Relaxed structures: Sc3As2

In Sc3As2, one As atom in 16 (7-fold site) was replaced by P, Zn or Sn. All runs used one cell of 40 atoms, in which the atoms and the lattice relaxed.

Sc3As2 (Pnma), relaxed in r2SCAN:
{"group": "Pnma", "cell": {"a": 7.141, "b": 3.878, "c": 14.771}, "sites": [["As", "4c", 0.1227, 0.25, 0.294], ["As", "4c", 0.2462, 0.75, 0.0437], ["Sc", "4c", 0.0037, 0.25, 0.1039], ["Sc", "4c", 0.1381, 0.75, 0.431], ["Sc", "4c", 0.1628, 0.25, 0.7244]]}

Sc3As2 (Pnma), relaxed in PBEsol:
{"group": "Pnma", "cell": {"a": 7.013, "b": 3.858, "c": 14.629}, "sites": [["As", "4c", 0.1264, 0.25, 0.2957], ["As", "4c", 0.2413, 0.75, 0.0432], ["Sc", "4c", 0.004, 0.25, 0.1056], ["Sc", "4c", 0.1362, 0.75, 0.4321], ["Sc", "4c", 0.1618, 0.25, 0.7236]]}

P substituting for As (7-fold site) in Sc3As2 (Pnma), 1 in 16, relaxed in r2SCAN:
40
Lattice="0 -7.7498 0 7.1275 -3.8749 -0.001 -0.0021 3.8749 14.7357" pbc="T T T"
P 5.37 -6.781 0.63
As 5.382 -2.906 0.645
Sc 2.603 -6.781 1.005
Sc 2.586 -2.906 1.01
Sc 7.072 -8.664 1.509
Sc 7.072 -4.898 1.509
As 2.687 -4.845 3.026
As 2.687 -0.968 3.026
Sc 4.737 -6.781 3.257
Sc 4.725 -2.906 3.302
Sc 1.158 -6.781 4.05
Sc 1.159 -2.906 4.052
As 6.25 -8.715 4.324
As 6.25 -4.847 4.324
Sc 3.535 -4.844 5.829
Sc 3.535 -0.969 5.829
Sc 6.142 -6.781 6.343
Sc 6.142 -2.906 6.343
As 1.808 -6.781 6.72
As 1.807 -2.906 6.724
As 5.317 -4.843 8.01
As 5.317 -0.969 8.01
Sc 0.982 -4.845 8.388
Sc 0.982 -0.967 8.388
Sc 3.591 -6.781 8.903
Sc 3.59 -2.906 8.902
As 0.88 -2.906 10.409
As 0.87 0.969 10.412
Sc 5.964 -4.846 10.682
Sc 5.964 -0.966 10.682
Sc 2.407 -4.852 11.438
Sc 2.407 -0.961 11.438
As 4.442 -6.781 11.723
As 4.438 -2.906 11.709
Sc 0.02 -2.906 13.209
Sc 0.006 0.969 13.245
Sc 4.559 -4.811 13.75
Sc 4.559 -1.002 13.75
As 1.752 -4.84 14.093
As 1.752 -0.972 14.093

P substituting for As (7-fold site) in Sc3As2 (Pnma), 1 in 16, relaxed in PBEsol:
40
Lattice="0 -7.7106 0 7.0016 -3.8553 -0.0021 -0.0044 3.8553 14.5925" pbc="T T T"
P 5.312 -6.747 0.617
As 5.327 -2.891 0.631
Sc 2.575 -6.747 0.977
Sc 2.558 -2.891 0.982
Sc 6.945 -8.62 1.518
Sc 6.945 -4.874 1.518
As 2.612 -4.821 2.97
As 2.612 -0.962 2.97
Sc 4.646 -6.747 3.209
Sc 4.633 -2.891 3.256
Sc 1.128 -6.747 4.022
Sc 1.132 -2.891 4.024
As 6.113 -8.67 4.304
As 6.113 -4.823 4.304
Sc 3.469 -4.82 5.748
Sc 3.469 -0.963 5.748
Sc 6.046 -6.747 6.297
Sc 6.044 -2.891 6.295
As 1.808 -6.747 6.661
As 1.808 -2.891 6.664
As 5.187 -4.819 7.925
As 5.187 -0.964 7.925
Sc 0.949 -4.82 8.291
Sc 0.949 -0.963 8.291
Sc 3.527 -6.747 8.842
Sc 3.527 -2.891 8.84
As 0.889 -2.891 10.284
As 0.877 0.964 10.287
Sc 5.863 -4.824 10.566
Sc 5.863 -0.959 10.566
Sc 2.37 -4.827 11.34
Sc 2.37 -0.956 11.34
As 4.386 -6.747 11.638
As 4.383 -2.891 11.616
Sc 0.022 -2.891 13.057
Sc 0.003 0.964 13.093
Sc 4.466 -4.783 13.634
Sc 4.466 -1 13.634
As 1.685 -4.817 13.962
As 1.685 -0.965 13.962

Zn substituting for As (7-fold site) in Sc3As2 (Pnma), 1 in 16, relaxed in r2SCAN:
40
Lattice="0 -7.7662 0 7.141 -3.8831 -0.0168 -0.0349 3.8831 14.7894" pbc="T T T"
As 5.323 -2.912 0.623
Zn 5.568 -6.795 0.706
Sc 2.616 -6.795 1.022
Sc 2.548 -2.912 0.98
Sc -0.001 -5.011 1.548
Sc -0.001 -0.814 1.548
As 2.649 -4.844 3.046
As 2.649 -0.981 3.046
Sc 4.698 -6.795 3.33
Sc 4.693 -2.912 3.3
Sc 1.123 -6.795 4.07
Sc 1.08 -2.912 4.057
As 6.214 -8.753 4.357
As 6.214 -4.837 4.357
Sc 3.513 -4.839 5.843
Sc 3.513 -0.986 5.843
Sc 6.122 -6.795 6.364
Sc 6.126 -2.912 6.376
As 1.796 -6.795 6.743
As 1.775 -2.912 6.729
As 5.297 -4.857 8.029
As 5.297 -0.968 8.029
Sc 0.964 -4.853 8.406
Sc 0.964 -0.971 8.406
Sc 3.57 -6.795 8.93
Sc 3.572 -2.912 8.913
As 0.857 -2.912 10.432
As 0.871 0.971 10.417
Sc 5.958 -4.866 10.692
Sc 5.958 -0.959 10.692
Sc 2.396 -4.848 11.458
Sc 2.396 -0.977 11.458
As 4.425 -6.795 11.748
As 4.453 -2.912 11.727
Sc 0.029 0.971 13.229
Sc -0.008 -2.912 13.257
Sc 4.557 -4.797 13.765
Sc 4.557 -1.028 13.765
As 1.755 -4.843 14.122
As 1.755 -0.982 14.122

Zn substituting for As (7-fold site) in Sc3As2 (Pnma), 1 in 16, relaxed in PBEsol:
40
Lattice="0 -7.7159 0 7.0234 -3.8579 -0.0142 -0.0294 3.8579 14.6454" pbc="T T T"
As 5.259 -2.893 0.608
Zn 5.515 -6.751 0.71
Sc 2.578 -6.751 1.001
Sc 2.496 -2.893 0.961
Sc 0.01 -4.986 1.563
Sc 0.01 -0.801 1.563
As 2.594 -4.817 3.002
As 2.594 -0.97 3.002
Sc 4.614 -6.751 3.293
Sc 4.605 -2.893 3.25
Sc 1.059 -2.893 4.025
Sc 1.104 -6.751 4.053
As 6.095 -8.699 4.336
As 6.095 -4.804 4.336
Sc 3.461 -4.81 5.763
Sc 3.461 -0.977 5.763
Sc 6.039 -6.751 6.316
Sc 6.043 -2.893 6.333
As 1.807 -6.751 6.686
As 1.785 -2.893 6.667
As 5.178 -4.826 7.946
As 5.178 -0.961 7.946
Sc 0.937 -4.82 8.306
Sc 0.937 -0.966 8.306
Sc 3.515 -2.893 8.85
Sc 3.516 -6.751 8.87
As 0.867 -2.893 10.307
As 0.884 0.964 10.294
Sc 5.871 -4.835 10.574
Sc 5.871 -0.952 10.574
Sc 2.366 -4.812 11.36
Sc 2.366 -0.975 11.36
As 4.407 -2.893 11.635
As 4.377 -6.751 11.664
Sc -0.013 -2.893 13.103
Sc 0.041 0.964 13.057
Sc 4.468 -4.766 13.644
Sc 4.468 -1.021 13.644
As 1.686 -4.81 13.989
As 1.686 -0.977 13.989

Sn substituting for As (7-fold site) in Sc3As2 (Pnma), 1 in 16, relaxed in r2SCAN:
40
Lattice="0 -7.795 0 7.1605 -3.8975 -0.0015 -0.0032 3.8975 14.8558" pbc="T T T"
As 5.367 -2.923 0.63
Sn 5.496 -6.821 0.702
Sc 2.593 -6.821 1.045
Sc 2.565 -2.923 1.022
Sc 0.035 -5.033 1.593
Sc 0.035 -0.813 1.593
As 2.682 -4.862 3.08
As 2.682 -0.984 3.08
Sc 4.733 -2.923 3.339
Sc 4.705 -6.821 3.444
Sc 1.156 -6.821 4.114
Sc 1.133 -2.923 4.102
As 6.262 -8.784 4.404
As 6.262 -4.858 4.404
Sc 3.543 -4.861 5.897
Sc 3.543 -0.985 5.897
Sc 6.162 -6.821 6.419
Sc 6.165 -2.923 6.423
As 1.815 -6.821 6.786
As 1.804 -2.923 6.773
As 5.336 -4.874 8.078
As 5.336 -0.972 8.078
Sc 0.987 -4.871 8.442
Sc 0.987 -0.976 8.442
Sc 3.599 -6.821 8.962
Sc 3.602 -2.923 8.955
As 0.865 -2.923 10.468
As 0.891 0.974 10.456
Sc 5.993 -4.869 10.741
Sc 5.993 -0.977 10.741
Sc 2.406 -4.854 11.492
Sc 2.406 -0.992 11.492
As 4.45 -6.821 11.751
As 4.462 -2.923 11.768
Sc 0.071 0.974 13.236
Sc 0.038 -2.923 13.308
Sc 4.551 -4.909 13.773
Sc 4.551 -0.937 13.773
As 1.779 -4.871 14.193
As 1.779 -0.975 14.193

Sn substituting for As (7-fold site) in Sc3As2 (Pnma), 1 in 16, relaxed in PBEsol:
40
Lattice="0 -7.7589 0 7.0308 -3.8795 -0.0034 -0.0071 3.8795 14.7072" pbc="T T T"
As 5.271 -2.91 0.617
Sn 5.456 -6.789 0.701
Sc 2.561 -6.789 1.023
Sc 2.505 -2.91 0.994
Sc 0.036 -5.041 1.599
Sc 0.036 -0.778 1.599
As 2.61 -4.839 3.028
As 2.61 -0.98 3.028
Sc 4.63 -2.91 3.287
Sc 4.609 -6.789 3.403
Sc 1.13 -6.789 4.09
Sc 1.094 -2.91 4.074
As 6.121 -8.748 4.379
As 6.121 -4.83 4.379
Sc 3.475 -4.836 5.812
Sc 3.475 -0.983 5.812
Sc 6.061 -6.789 6.366
Sc 6.068 -2.91 6.376
As 1.82 -6.789 6.724
As 1.803 -2.91 6.709
As 5.202 -4.851 7.988
As 5.202 -0.968 7.988
Sc 0.954 -4.848 8.34
Sc 0.954 -0.971 8.34
Sc 3.537 -6.789 8.894
Sc 3.535 -2.91 8.887
As 0.873 -2.91 10.336
As 0.903 0.97 10.326
Sc 5.891 -4.844 10.617
Sc 5.891 -0.976 10.617
Sc 2.369 -4.829 11.389
Sc 2.369 -0.991 11.389
As 4.398 -6.789 11.657
As 4.41 -2.91 11.682
Sc 0.08 0.97 13.073
Sc 0.023 -2.91 13.154
Sc 4.455 -4.885 13.648
Sc 4.455 -0.934 13.648
As 1.71 -4.84 14.054
As 1.71 -0.979 14.054
